Relaxed structures: MgZn2O3

Biaxial strain was applied to MgZn2O3 in the (0001) plane. Positive strain is tensile. The atoms and the rest of the lattice relaxed, so that the only stress is the imposed one.

MgZn2O3 (P3m1), +0.75% biaxial strain in the (0001) plane, relaxed in PBE (VASP):
{"group": "P3m1", "cell": {"a": 3.318, "c": 15.628}, "sites": [["Mg", "1a", 0, 0, 0.83], ["Mg", "1c", "2/3", "1/3", 0.6651], ["O", "1a", 0, 0, 0.2951], ["O", "1a", 0, 0, 0.6306], ["O", "1a", 0, 0, 0.9582], ["O", "1c", "2/3", "1/3", 0.1272], ["O", "1c", "2/3", "1/3", 0.4631], ["O", "1c", "2/3", "1/3", 0.7928], ["Zn", "1a", 0, 0, 0.1656], ["Zn", "1a", 0, 0, 0.5017], ["Zn", "1c", "2/3", "1/3", 0.3335], ["Zn", "1c", "2/3", "1/3", 0.9978]]}

MgZn2O3 (P3m1), +1.5% biaxial strain in the (0001) plane, relaxed in PBE (VASP):
{"group": "P3m1", "cell": {"a": 3.343, "c": 15.504}, "sites": [["Mg", "1a", 0, 0, 0.8294], ["Mg", "1c", "2/3", "1/3", 0.6644], ["O", "1a", 0, 0, 0.2958], ["O", "1a", 0, 0, 0.6312], ["O", "1a", 0, 0, 0.9589], ["O", "1c", "2/3", "1/3", 0.1278], ["O", "1c", "2/3", "1/3", 0.4638], ["O", "1c", "2/3", "1/3", 0.7933], ["Zn", "1a", 0, 0, 0.165], ["Zn", "1a", 0, 0, 0.501], ["Zn", "1c", "2/3", "1/3", 0.3329], ["Zn", "1c", "2/3", "1/3", 0.9972]]}

MgZn2O3 (P3m1), +2.25% biaxial strain in the (0001) plane, relaxed in PBE (VASP):
{"group": "P3m1", "cell": {"a": 3.368, "c": 15.369}, "sites": [["Mg", "1a", 0, 0, 0.8286], ["Mg", "1c", "2/3", "1/3", 0.6636], ["O", "1a", 0, 0, 0.2966], ["O", "1a", 0, 0, 0.6318], ["O", "1a", 0, 0, 0.9595], ["O", "1c", "2/3", "1/3", 0.1286], ["O", "1c", "2/3", "1/3", 0.4647], ["O", "1c", "2/3", "1/3", 0.7938], ["Zn", "1a", 0, 0, 0.1643], ["Zn", "1a", 0, 0, 0.5003], ["Zn", "1c", "2/3", "1/3", 0.3323], ["Zn", "1c", "2/3", "1/3", 0.9964]]}

MgZn2O3 (P3m1), +2.25% biaxial strain in the (0001) plane, other dimensions held, relaxed in PBE (VASP):
{"group": "P3m1", "cell": {"a": 3.368, "c": 15.746}, "sites": [["Mg", "1a", 0, 0, 0.8299], ["Mg", "1c", "2/3", "1/3", 0.6647], ["O", "1a", 0, 0, 0.2953], ["O", "1a", 0, 0, 0.6304], ["O", "1a", 0, 0, 0.9587], ["O", "1c", "2/3", "1/3", 0.1275], ["O", "1c", "2/3", "1/3", 0.4632], ["O", "1c", "2/3", "1/3", 0.7929], ["Zn", "1a", 0, 0, 0.1655], ["Zn", "1a", 0, 0, 0.5013], ["Zn", "1c", "2/3", "1/3", 0.3333], ["Zn", "1c", "2/3", "1/3", 0.9978]]}
